Relaxed structures: TaSiC2

One point defect at a time was put into TaSiC2: C vacancy (next to 2 Si and 2 Ta); Si vacancy; C-on-Si antisite. The perfect cell has 32 atoms. Its lattice was held, and the atoms relaxed.

TaSiC2 (P-4m2), relaxed in r2SCAN:
{"group": "P-4m2", "cell": {"a": 3.231, "c": 9.357}, "sites": [["C", "1b", 0.5, 0.5, 0], ["C", "1c", 0.5, 0.5, 0.5], ["C", "2e", 0, 0, 0.2238], ["Si", "2g", 0, 0.5, 0.1148], ["Ta", "2g", 0, 0.5, 0.6342]]}

TaSiC2 (P-4m2), relaxed in r2SCAN+SOC:
{"group": "P-4m2", "cell": {"a": 3.229, "c": 9.361}, "sites": [["C", "1a", 0, 0, 0], ["C", "1d", 0, 0, 0.5], ["C", "2f", 0.5, 0.5, 0.2239], ["Si", "2g", 0, 0.5, 0.8852], ["Ta", "2g", 0, 0.5, 0.3659]]}

A neutral C vacancy (next to 2 Si and 2 Ta) in TaSiC2 (P-4m2), 32-atom cell, relaxed in r2SCAN:
{"group": "Imm2", "cell": {"a": 6.463, "b": 6.463, "c": 18.713}, "sites": [["C", "2a", 0, 0, 0.1113], ["C", "2a", 0, 0, 0.6123], ["C", "2a", 0, 0, 0.8875], ["C", "2b", 0, 0.5, 0.1132], ["C", "2b", 0, 0.5, 0.3871], ["C", "2b", 0, 0.5, 0.613], ["C", "2b", 0, 0.5, 0.8867], ["C", "8e", 0.247, 0.2591, 0.7517], ["C", "8e", 0.2488, 0.2477, 0.4984], ["Si", "4c", 0.2469, 0.5, 0.5562], ["Si", "4c", 0.2491, 0, 0.5567], ["Si", "4d", 0, 0.2502, 0.4359], ["Si", "4d", 0, 0.2522, 0.941], ["Ta", "4c", 0.2203, 0, 0.325], ["Ta", "4c", 0.2488, 0.5, 0.3167], ["Ta", "4d", 0, 0.2476, 0.1845], ["Ta", "4d", 0, 0.2488, 0.6842]]}

A neutral C vacancy (next to 2 Si and 2 Ta) in TaSiC2 (P-4m2), 32-atom cell, relaxed in PBEsol:
{"group": "Imm2", "cell": {"a": 6.439, "b": 6.439, "c": 18.682}, "sites": [["C", "2a", 0, 0, 0.1135], ["C", "2a", 0, 0, 0.3867], ["C", "2a", 0, 0, 0.6133], ["C", "2a", 0, 0, 0.8854], ["C", "2b", 0, 0.5, 0.1112], ["C", "2b", 0, 0.5, 0.6125], ["C", "2b", 0, 0.5, 0.887], ["C", "8e", 0.2476, 0.2392, 0.7521], ["C", "8e", 0.2487, 0.2527, 0.4982], ["Si", "4c", 0.2467, 0, 0.5562], ["Si", "4c", 0.2493, 0.5, 0.5569], ["Si", "4d", 0, 0.2484, 0.9405], ["Si", "4d", 0, 0.2516, 0.4359], ["Ta", "4c", 0.219, 0.5, 0.3261], ["Ta", "4c", 0.249, 0, 0.3164], ["Ta", "4d", 0, 0.2515, 0.6844], ["Ta", "4d", 0, 0.2529, 0.1843]]}

A neutral C vacancy (next to 2 Si and 2 Ta) in TaSiC2 (P-4m2), 32-atom cell, relaxed in r2SCAN+SOC:
{"group": "Imm2", "cell": {"a": 6.459, "b": 6.459, "c": 18.721}, "sites": [["C", "2a", 0, 0, 0.1115], ["C", "2a", 0, 0, 0.6122], ["C", "2a", 0, 0, 0.8874], ["C", "2b", 0, 0.5, 0.1132], ["C", "2b", 0, 0.5, 0.3871], ["C", "2b", 0, 0.5, 0.6131], ["C", "2b", 0, 0.5, 0.8868], ["C", "8e", 0.2468, 0.2593, 0.7517], ["C", "8e", 0.2488, 0.2478, 0.4985], ["Si", "4c", 0.247, 0.5, 0.5563], ["Si", "4c", 0.2492, 0, 0.5566], ["Si", "4d", 0, 0.2502, 0.4361], ["Si", "4d", 0, 0.2522, 0.9411], ["Ta", "4c", 0.2207, 0, 0.3248], ["Ta", "4c", 0.2488, 0.5, 0.3166], ["Ta", "4d", 0, 0.2479, 0.1846], ["Ta", "4d", 0, 0.2485, 0.6841]]}

A neutral Si vacancy in TaSiC2 (P-4m2), 32-atom cell, relaxed in r2SCAN:
{"group": "Imm2", "cell": {"a": 6.463, "b": 6.463, "c": 18.713}, "sites": [["C", "4c", 0.2231, 0, 0.8692], ["C", "4c", 0.2449, 0.5, 0.635], ["C", "4c", 0.2464, 0.5, 0.8617], ["C", "4c", 0.2496, 0.5, 0.1386], ["C", "4d", 0, 0.2213, 0.2447], ["C", "4d", 0, 0.2462, 0.4997], ["C", "4d", 0, 0.2504, 0.7493], ["C", "4d", 0, 0.254, 0.0016], ["Si", "2a", 0, 0, 0.3073], ["Si", "2a", 0, 0, 0.8069], ["Si", "2b", 0, 0.5, 0.806], ["Si", "8e", 0.2476, 0.2496, 0.1941], ["Ta", "2a", 0, 0, 0.0674], ["Ta", "2a", 0, 0, 0.5684], ["Ta", "2b", 0, 0.5, 0.0694], ["Ta", "2b", 0, 0.5, 0.5657], ["Ta", "8e", 0.2489, 0.2461, 0.9313]]}

A neutral Si vacancy in TaSiC2 (P-4m2), 32-atom cell, relaxed in PBEsol:
{"group": "Imm2", "cell": {"a": 6.439, "b": 6.439, "c": 18.682}, "sites": [["C", "4c", 0.2259, 0, 0.8682], ["C", "4c", 0.2457, 0.5, 0.6347], ["C", "4c", 0.2458, 0.5, 0.8625], ["C", "4c", 0.2491, 0.5, 0.1387], ["C", "4d", 0, 0.2202, 0.2453], ["C", "4d", 0, 0.2453, 0.5], ["C", "4d", 0, 0.2511, 0.7492], ["C", "4d", 0, 0.2543, 0.0012], ["Si", "2a", 0, 0, 0.3091], ["Si", "2a", 0, 0, 0.8064], ["Si", "2b", 0, 0.5, 0.8065], ["Si", "8e", 0.248, 0.2486, 0.1937], ["Ta", "2a", 0, 0, 0.0668], ["Ta", "2a", 0, 0, 0.5689], ["Ta", "2b", 0, 0.5, 0.0694], ["Ta", "2b", 0, 0.5, 0.5654], ["Ta", "8e", 0.2493, 0.2455, 0.9314]]}

A neutral Si vacancy in TaSiC2 (P-4m2), 32-atom cell, relaxed in r2SCAN+SOC:
{"group": "Imm2", "cell": {"a": 6.459, "b": 6.459, "c": 18.721}, "sites": [["C", "4c", 0.2231, 0.5, 0.8692], ["C", "4c", 0.2451, 0, 0.6349], ["C", "4c", 0.2465, 0, 0.8618], ["C", "4c", 0.2498, 0, 0.1386], ["C", "4d", 0, 0.2459, 0.0016], ["C", "4d", 0, 0.2495, 0.7493], ["C", "4d", 0, 0.2537, 0.4997], ["C", "4d", 0, 0.2786, 0.2447], ["Si", "2a", 0, 0, 0.8061], ["Si", "2b", 0, 0.5, 0.3074], ["Si", "2b", 0, 0.5, 0.8068], ["Si", "8e", 0.2475, 0.2504, 0.1941], ["Ta", "2a", 0, 0, 0.0694], ["Ta", "2a", 0, 0, 0.5656], ["Ta", "2b", 0, 0.5, 0.0672], ["Ta", "2b", 0, 0.5, 0.5683], ["Ta", "8e", 0.2487, 0.2539, 0.9313]]}

A neutral C-on-Si antisite in TaSiC2 (P-4m2), 32-atom cell, relaxed in r2SCAN:
32
Lattice="0 6.4626 0 -6.4626 0 0 3.2313 3.2313 9.3565" pbc="T T T"
C -4.995 1.616 0.049
C -1.467 1.616 0.049
C -4.849 4.847 0.04
C -1.613 4.847 0.04
C 0 1.616 0.993
Si -3.231 1.616 1.128
Si -3.231 4.847 1.123
Si 0 4.847 1.185
C 0 2.908 1.928
C 0 6.786 1.928
C -3.231 3.227 2.137
C -3.231 6.467 2.137
Ta -4.947 3.322 3.347
Ta -1.516 3.322 3.347
Ta -4.947 6.372 3.347
Ta -1.516 6.372 3.347
C -4.845 1.616 4.59
C -1.618 1.616 4.59
C -4.779 4.847 4.788
C -1.683 4.847 4.788
Ta 0 4.847 5.943
Ta -3.231 8.078 5.867
Ta 0 8.078 5.869
Ta -3.231 4.847 6.04
C -3.231 3.159 7.256
C 0 3.219 7.283
C -3.231 6.535 7.256
C 0 6.474 7.283
Si -1.638 3.22 8.328
Si 1.638 3.22 8.328
Si -1.638 6.473 8.328
Si 1.638 6.473 8.328

A neutral C-on-Si antisite in TaSiC2 (P-4m2), 32-atom cell, relaxed in PBEsol:
32
Lattice="0 6.4393 0 -6.4393 0 0 3.2196 3.2196 9.3409" pbc="T T T"
C -4.835 4.829 0.041
C -1.604 4.829 0.041
C -5 1.61 0.061
C -1.439 1.61 0.061
C 0 1.61 0.978
Si -3.22 1.61 1.13
Si -3.22 4.829 1.12
Si 0 4.829 1.179
C 0 2.889 1.921
C 0 6.77 1.921
C -3.22 3.217 2.143
C -3.22 6.442 2.143
Ta -4.929 3.297 3.349
Ta -1.51 3.297 3.349
Ta -4.929 6.362 3.349
Ta -1.51 6.362 3.349
C -4.837 1.61 4.578
C -1.602 1.61 4.578
C -4.773 4.829 4.762
C -1.667 4.829 4.762
Ta -3.22 8.049 5.848
Ta 0 4.829 5.944
Ta 0 8.049 5.882
Ta -3.22 4.829 6.018
C -3.22 3.149 7.235
C -3.22 6.51 7.235
C 0 3.212 7.277
C 0 6.447 7.277
Si -1.637 3.214 8.311
Si 1.637 3.214 8.311
Si -1.637 6.445 8.311
Si 1.637 6.445 8.311

A neutral C-on-Si antisite in TaSiC2 (P-4m2), 32-atom cell, relaxed in r2SCAN+SOC:
32
Lattice="0 6.4586 0 -6.4586 0 0 3.2293 3.2293 9.3605" pbc="T T T"
C -4.846 4.844 0.038
C -1.612 4.844 0.038
C -4.992 1.615 0.051
C -1.466 1.615 0.051
C 0 1.615 0.994
Si -3.229 1.615 1.129
Si -3.229 4.844 1.12
Si 0 4.844 1.177
C 0 2.91 1.93
C 0 6.778 1.93
C -3.229 3.227 2.139
C -3.229 6.461 2.139
Ta -4.943 3.317 3.353
Ta -1.515 3.317 3.353
Ta -4.943 6.371 3.353
Ta -1.515 6.371 3.353
C -4.841 1.615 4.594
C -1.617 1.615 4.594
C -4.779 4.844 4.786
C -1.68 4.844 4.786
Ta 0 4.844 5.945
Ta -3.229 8.073 5.87
Ta 0 8.073 5.873
Ta -3.229 4.844 6.035
C -3.229 3.16 7.259
C 0 3.219 7.287
C -3.229 6.528 7.259
C 0 6.469 7.287
Si -1.637 3.22 8.331
Si 1.637 3.22 8.331
Si -1.637 6.468 8.331
Si 1.637 6.468 8.331
